Relaxed structures: Pb7Se4Te3

One point defect at a time was put into Pb7Se4Te3: Se vacancy (site 1 of 2); Te vacancy (site 1 of 2); H interstitial. The perfect cell has 28 atoms. Its lattice was held, and the atoms relaxed.

Pb7Se4Te3 (Immm), relaxed in r2SCAN:
{"group": "Immm", "cell": {"a": 4.468, "b": 6.355, "c": 31.337}, "sites": [["Pb", "2a", 0, 0, 0], ["Pb", "4i", 0, 0, 0.1497], ["Pb", "4i", 0, 0, 0.2858], ["Pb", "4i", 0, 0, 0.4235], ["Se", "4j", 0, 0.5, 0.1459], ["Se", "4j", 0, 0.5, 0.283], ["Te", "2d", 0, 0.5, 0], ["Te", "4j", 0, 0.5, 0.4252]]}

Pb7Se4Te3 (Immm), relaxed in PBEsol:
{"group": "Immm", "cell": {"a": 4.41, "b": 6.272, "c": 30.926}, "sites": [["Pb", "2a", 0, 0, 0], ["Pb", "4i", 0, 0, 0.1496], ["Pb", "4i", 0, 0, 0.2859], ["Pb", "4i", 0, 0, 0.4235], ["Se", "4j", 0, 0.5, 0.1457], ["Se", "4j", 0, 0.5, 0.2828], ["Te", "2d", 0, 0.5, 0], ["Te", "4j", 0, 0.5, 0.4253]]}

A neutral Se vacancy (site 1 of 2) in Pb7Se4Te3 (Immm), 28-atom cell, relaxed in r2SCAN:
27
Lattice="4.4685 6.3554 0 -4.4685 6.3554 0 -2.2342 -3.1777 15.6683" pbc="T T T"
Te 0 3.178 0.008
Te 0 9.533 0.015
Te -2.234 6.355 2.338
Te 2.234 6.355 2.332
Pb -2.241 3.173 2.417
Pb -2.228 9.538 2.417
Se 0 3.178 4.622
Pb -0.011 0.005 4.704
Pb 0.011 6.351 4.704
Se 0 9.533 4.681
Pb -2.208 3.183 6.773
Pb 2.208 3.172 6.773
Se -2.234 6.355 6.813
Se 2.234 6.355 6.813
Se -4.468 3.178 8.881
Pb -4.462 6.349 8.967
Pb -0.006 6.362 8.967
Pb -2.156 3.18 10.893
Pb 2.156 3.176 10.893
Se -2.234 0 11.09
Se -2.234 6.355 11.086
Te -4.468 3.178 13.216
Pb -0.007 -0.002 13.261
Te 0 3.178 13.29
Pb 0.007 6.358 13.261
Pb -6.676 3.178 15.638
Pb -2.261 3.177 15.638

A neutral Se vacancy (site 1 of 2) in Pb7Se4Te3 (Immm), 28-atom cell, relaxed in PBEsol:
27
Lattice="4.4103 6.2724 0 -4.4103 6.2724 0 -2.2051 -3.1362 15.4629" pbc="T T T"
Te 0 3.136 0.009
Te 0 9.409 0.012
Te -2.205 6.272 2.308
Te 2.205 6.272 2.29
Pb -2.217 3.131 2.393
Pb -2.193 9.414 2.393
Se 0 3.136 4.548
Pb -0.012 0.002 4.638
Pb 0.012 6.27 4.638
Se 0 9.409 4.615
Pb -2.168 3.141 6.689
Pb 2.168 3.131 6.689
Se -2.205 6.272 6.724
Se 2.205 6.272 6.731
Se -4.41 3.136 8.761
Pb -4.404 6.261 8.851
Pb -0.006 6.284 8.851
Pb -2.121 3.139 10.745
Pb 2.121 3.133 10.745
Se -2.205 0 10.949
Se -2.205 6.272 10.951
Te -4.41 3.136 13.024
Pb -0.007 -0.001 13.096
Te 0 3.136 13.124
Pb 0.007 6.274 13.096
Pb -6.585 3.138 15.431
Pb -2.236 3.134 15.431

A neutral Te vacancy (site 1 of 2) in Pb7Se4Te3 (Immm), 28-atom cell, relaxed in r2SCAN:
27
Lattice="4.4685 6.3554 0 -4.4685 6.3554 0 -2.2342 -3.1777 15.6683" pbc="T T T"
Te 0 3.178 0.032
Te 0 9.533 0.025
Te -2.234 6.355 2.304
Te 2.234 6.355 2.337
Pb -2.239 3.21 2.357
Pb -2.23 9.5 2.357
Se 0 3.178 4.628
Pb -4.387 6.337 4.602
Pb -0.081 6.374 4.602
Se 0 9.533 4.619
Pb -2.207 3.143 6.691
Pb 2.207 3.212 6.691
Se -2.234 6.355 6.829
Se 2.234 6.355 6.881
Pb -0.026 0.035 8.932
Se 0 3.178 8.938
Pb 0.026 6.32 8.932
Se -4.468 3.178 9.045
Pb -2.271 3.194 11.03
Pb -2.197 9.517 11.03
Se -2.234 0 11.164
Se -2.234 6.355 11.187
Pb 0.006 0.071 13.28
Pb -0.006 6.284 13.28
Te -4.468 3.178 13.41
Pb -1.894 3.173 15.422
Pb 1.894 3.182 15.422

A neutral Te vacancy (site 1 of 2) in Pb7Se4Te3 (Immm), 28-atom cell, relaxed in PBEsol:
27
Lattice="4.4103 6.2724 0 -4.4103 6.2724 0 -2.2051 -3.1362 15.4629" pbc="T T T"
Te 0 3.136 -0.001
Te -2.205 6.272 2.159
Te 2.205 6.272 2.305
Pb -2.201 3.151 2.371
Pb -2.209 9.394 2.371
Se 0 3.136 4.521
Se 0 9.409 4.524
Pb -4.355 6.276 4.564
Pb -0.056 6.269 4.564
Pb -2.214 3.115 6.656
Pb 2.214 3.157 6.656
Se -2.205 6.272 6.724
Se 2.205 6.272 6.715
Pb -0.015 -0.002 8.838
Se 0 3.136 8.786
Pb 0.015 6.274 8.838
Se -4.41 3.136 8.891
Pb -2.154 3.144 10.931
Pb 2.154 3.128 10.931
Se -2.205 0 10.993
Se -2.205 6.272 10.992
Pb 0.006 0.117 13.112
Pb -0.006 6.155 13.112
Te -4.41 3.136 13.194
Pb -2.006 3.136 15.29
Pb 2.006 3.136 15.29
Te -2.205 6.272 15.46

A neutral H interstitial in Pb7Se4Te3 (Immm), 28-atom cell, relaxed in r2SCAN:
29
Lattice="4.4685 6.3554 0 -4.4685 6.3554 0 -2.2342 -3.1777 15.6683" pbc="T T T"
Te -0.003 3.125 0.001
Te 0.001 9.479 0.01
Te -2.244 6.264 2.325
Te 2.242 6.265 2.328
Pb -2.228 3.114 2.47
Pb -2.237 9.467 2.469
Se 0.007 3.042 4.562
Pb 0 6.368 4.642
Se -0.01 9.396 4.559
Pb 0.002 0.01 4.651
Pb -2.233 3.163 6.736
Pb 2.236 3.198 6.745
Se -2.233 6.185 6.783
Se 2.231 6.194 6.78
Se -4.449 2.989 8.852
Se -0.022 2.989 8.852
Pb -4.452 6.361 8.872
Pb -0.013 6.359 8.874
Pb -2.237 3.548 10.912
Pb -2.234 9.401 10.994
Se -2.235 -0.179 11.092
Se -2.237 6.491 11.086
H -2.228 1.376 11.209
Te -4.441 3.136 13.308
Te -0.03 3.136 13.306
Pb -4.451 6.325 13.388
Pb -0.016 6.325 13.386
Pb -2.235 9.509 15.615
Pb -2.234 3.137 15.652

A neutral H interstitial in Pb7Se4Te3 (Immm), 28-atom cell, relaxed in PBEsol:
29
Lattice="4.4103 6.2724 0 -4.4103 6.2724 0 -2.2051 -3.1362 15.4629" pbc="T T T"
Te -0.003 3.093 0.009
Te 0.002 9.365 0.023
Te -2.216 6.191 2.291
Te 2.216 6.192 2.293
Pb -2.2 3.065 2.423
Pb -2.21 9.337 2.42
Se 0.006 3.039 4.506
Se -0.007 9.31 4.502
Pb -4.409 6.215 4.592
Pb -0.001 6.218 4.58
Pb -2.206 3.067 6.634
Pb -2.204 9.369 6.643
Se -2.202 6.149 6.696
Se 2.202 6.154 6.695
Se -4.395 3.01 8.741
Se -0.016 3.01 8.743
Pb -4.401 6.248 8.758
Pb -0.007 6.246 8.761
Pb -2.209 3.512 10.768
Pb -2.205 9.293 10.839
Se -2.205 -0.195 10.963
Se -2.207 6.41 10.952
H -2.197 1.377 11.091
Te -4.381 3.095 13.134
Te -0.031 3.095 13.131
Pb -4.393 6.234 13.199
Pb -0.017 6.234 13.195
Pb -2.204 3.095 15.447
Pb -2.207 9.382 15.406
